Trigonal InGa6N5As2 from first principles

InGa6N5As2 was built from InGa6P5As2 (R3m; itself made from GaP by substitution) by replacing P by N.

VASP relaxed the cell in r2SCAN, with PBE PAW potentials (N, Ga_d, As, In_d), a 520 eV cutoff, Gaussian smearing of 0.1 eV. A copy was also relaxed with the machine-learned potential MACE-MPA-0.

Computing times, on virtual CPUs of a shared AMD EPYC server
Method | k-points | One run
r2SCAN (VASP) | 10×10×10 | 4.3 min on 16 CPUs
TASK (VASP) | 10×10×10 | 25 min on 12 CPUs
MACE-MPA-0 | n/a | under 1 s on 1 CPU
One run is the wall time to compute the 14-atom cell from scratch, at fixed geometry with those k-points, plus any analysis of its bands, orbitals and charges, which differs between methods.

An atom moved by 1.2 Å as the cell relaxed, so its bonds may not be those that it was built with. The cell's proportions changed by 25% as it relaxed. A machine-learned potential finds that this structure, once disturbed, distorts and gains at least 27 meV per atom. The density of states is a broadened average over interpolated bands, and can be 20% or more from the value at the Fermi level itself.

The crystal is trigonal (R3m). Its primitive cell in fractional coordinates:
a, b, c = 3.233, 3.233, 23.068 Å; α, β, γ = 94.02°, 90°, 120°
N 0.0269 0.0538 0.0806
N 0.7311 0.4622 0.1934
N 0.1916 0.3832 0.5749
N 0.6185 0.237 0.8555
N 0.3226 0.6453 0.9679
Ga 0.999 0.9979 0.9969
Ga 0.7032 0.4064 0.1096
Ga 0.4078 0.8155 0.2233
Ga 0.8635 0.7271 0.5906
Ga 0.5906 0.1812 0.7719
Ga 0.2947 0.5894 0.8841
As 0.4435 0.887 0.3305
As 0.9034 0.8067 0.7101
In 0.1536 0.3072 0.4608

Formation energy (eV/atom): r2SCAN gives −0.328, MACE-MPA-0 gives −0.232
Volume per atom (Å³): r2SCAN gives 14.86, MACE-MPA-0 gives 15.47
Density of states within 0.4 eV of E_F (states/eV per atom): r2SCAN gives 0.10

It has no band gap in r2SCAN. The tight-binding model GFN1-xTB has no result, as it relaxes the crystal to another structure.

At 0 K, MACE-MPA-0 finds almost no stiffness against one strain.